Relaxed structures: Y5CuTe4

Films of Y5CuTe4 with (110) faces were cut to different thicknesses. Each has the bulk's composition, and bare surfaces. Indices refer to the conventional cell of the ordered crystal (I4/m). The in-plane lattice was held at the bulk's, and all atoms relaxed.

Y5CuTe4 (I4/m), relaxed in PBEsol:
{"group": "I4/m", "cell": {"a": 9.477, "c": 6.031}, "sites": [["Cu", "2b", 0, 0, 0.5], ["Te", "8h", 0.0884, 0.6922, 0], ["Y", "2a", 0, 0, 0], ["Y", "8h", 0.0977, 0.7265, 0.5]]}

The (110) surface of Y5CuTe4 (I4/m), 6.7 Å film, relaxed in r2SCAN:
10
Lattice="7.4784 0.0141 0 -2.5085 5.574 0 0 0 18.3086" pbc="T T F"
Te 4.782 2.152 6.347
Y 3.801 5.062 6.871
Te 1.15 3.869 7.596
Y 2.333 1.05 8.038
Cu 0 0 9.154
Y -1.254 2.787 9.154
Y 2.637 4.538 10.27
Te 3.82 1.719 10.712
Y 1.169 0.526 11.437
Te 0.188 3.436 11.962

The (110) surface of Y5CuTe4 (I4/m), 6.7 Å film, relaxed in PBEsol:
10
Lattice="7.3483 0.0002 0 -2.4751 5.4997 0 0 0 18.3086" pbc="T T F"
Te 4.743 2.134 6.367
Y 3.704 4.974 6.903
Te 1.085 3.795 7.553
Y 2.388 1.075 8.073
Cu 0 0 9.154
Y -1.238 2.75 9.154
Y 2.485 4.425 10.235
Te 3.788 1.705 10.755
Y 1.169 0.526 11.405
Te 0.131 3.366 11.942

The (110) surface of Y5CuTe4 (I4/m), 13.4 Å film, relaxed in r2SCAN:
20
Lattice="7.4784 0.0141 0 -2.5085 5.574 0 0 0 25.0096" pbc="T T F"
Te 4.759 2.142 6.249
Y 3.807 5.065 6.836
Te 1.168 3.877 7.581
Y 2.349 1.057 7.979
Y 6.187 2.784 9.001
Cu 0.029 0.013 9.11
Y 2.718 4.575 10.308
Te 3.778 1.7 10.613
Y 1.096 0.493 11.567
Te 0.075 3.385 11.761
Te 3.64 4.99 13.249
Y 5.128 2.308 13.443
Te 2.446 1.101 14.397
Y 0.998 3.801 14.702
Cu 6.195 2.788 15.9
Y 0.037 0.017 16.008
Y 3.875 1.744 17.031
Te 2.548 4.498 17.429
Y -0.092 3.31 18.174
Te 1.465 0.659 18.76

The (110) surface of Y5CuTe4 (I4/m), 13.4 Å film, relaxed in PBEsol:
20
Lattice="7.3483 0.0002 0 -2.4751 5.4997 0 0 0 25.0096" pbc="T T F"
Te 4.72 2.124 6.334
Y 3.722 4.982 6.929
Te 1.115 3.808 7.616
Y 2.371 1.067 8.046
Y 6.073 2.733 9.087
Cu 0.046 0.021 9.182
Y 2.613 4.483 10.349
Te 3.706 1.668 10.653
Y 1.085 0.488 11.647
Te 0.081 3.343 11.775
Te 3.555 4.907 13.235
Y 5.026 2.262 13.362
Te 2.404 1.082 14.357
Y 1.023 3.767 14.661
Cu 6.065 2.729 15.827
Y 0.038 0.017 15.923
Y 3.74 1.683 16.964
Te 2.521 4.441 17.393
Y -0.086 3.268 18.081
Te 1.391 0.626 18.676

The (110) surface of Y5CuTe4 (I4/m), 20.1 Å film, relaxed in r2SCAN:
30
Lattice="7.4784 0.0141 0 -2.5085 5.574 0 0 0 31.7107" pbc="T T F"
Te 4.765 2.144 6.193
Y 3.811 5.067 6.775
Te 1.168 3.877 7.511
Y 2.352 1.058 7.922
Y 6.189 2.785 8.946
Cu 0.035 0.016 9.055
Y 2.718 4.575 10.23
Te 3.781 1.701 10.557
Y 1.103 0.496 11.517
Te 0.087 3.391 11.705
Te 3.619 4.98 13.158
Y 5.145 2.315 13.386
Te 2.474 1.113 14.377
Y 1.001 3.802 14.64
Y 0 0 15.855
Cu -1.254 2.787 15.855
Y 3.969 1.786 17.071
Te 2.496 4.475 17.334
Y -0.175 3.273 18.324
Te 1.351 0.608 18.552
Te 4.882 2.197 20.005
Y 3.867 5.092 20.193
Te 1.189 3.887 21.154
Y 2.252 1.013 21.481
Cu 4.935 5.573 22.656
Y -1.219 2.803 22.765
Y 2.618 4.53 23.789
Te 3.802 1.711 24.2
Y 1.159 0.521 24.936
Te 0.205 3.444 25.518

The (110) surface of Y5CuTe4 (I4/m), 20.1 Å film, relaxed in PBEsol:
30
Lattice="7.3483 0.0002 0 -2.4751 5.4997 0 0 0 31.7107" pbc="T T F"
Te 4.721 2.124 6.335
Y 3.725 4.983 6.934
Te 1.11 3.806 7.603
Y 2.374 1.069 8.054
Y 6.069 2.731 9.086
Cu 0.05 0.023 9.195
Y 2.602 4.478 10.326
Te 3.71 1.67 10.666
Y 1.095 0.493 11.665
Te 0.084 3.344 11.771
Te 3.54 4.9 13.201
Y 5.042 2.269 13.379
Te 2.429 1.093 14.408
Y 1.025 3.768 14.641
Y 0 0 15.855
Cu -1.238 2.75 15.855
Y 3.848 1.732 17.07
Te 2.444 4.407 17.303
Y -0.169 3.231 18.332
Te 1.333 0.6 18.509
Te 4.79 2.156 19.94
Y 3.778 5.007 20.046
Te 1.163 3.83 21.045
Y 2.271 1.022 21.384
Cu 4.823 5.477 22.516
Y -1.196 2.769 22.624
Y 2.499 4.431 23.657
Te 3.763 1.694 24.108
Y 1.148 0.517 24.777
Te 0.153 3.375 25.375
